Relaxed structures: CoCl2

Sheets with different numbers of (0001) layers were taken from layered CoCl2, stacked as in the bulk. Each sheet stands free in vacuum, and its atoms and in-plane lattice relaxed.

A sheet of CoCl2 (R-3m), 1 layer, spin-polarized, relaxed in rVV10:
3
Lattice="3.5595 0 0 -1.7797 3.0826 0 0 0 15.6813" pbc="T T F"
Cl 0 2.055 6.495
Co 0 0 7.841
Cl 1.78 1.028 9.186

A sheet of CoCl2 (R-3m), 2 layers, spin-polarized, relaxed in rVV10:
6
Lattice="3.5597 0 0 -1.7798 3.0828 0 0 0 21.3647" pbc="T T F"
Cl 0 2.055 6.481
Co 0 0 7.827
Cl 1.78 1.028 9.169
Cl 0 0 12.196
Co 1.78 1.028 13.538
Cl 0 2.055 14.883

A sheet of CoCl2 (R-3m), 4 layers, spin-polarized, relaxed in rVV10:
12
Lattice="3.5602 0 0 -1.7801 3.0832 0 0 0 32.7315" pbc="T T F"
Cl 0 2.055 6.478
Co 0 0 7.824
Cl 1.78 1.028 9.165
Cl 0 0 12.18
Co 1.78 1.028 13.521
Cl 0 2.055 14.863
Cl 1.78 1.028 17.869
Co 0 2.055 19.21
Cl 0 0 20.552
Cl 0 2.055 23.566
Co 0 0 24.908
Cl 1.78 1.028 26.253
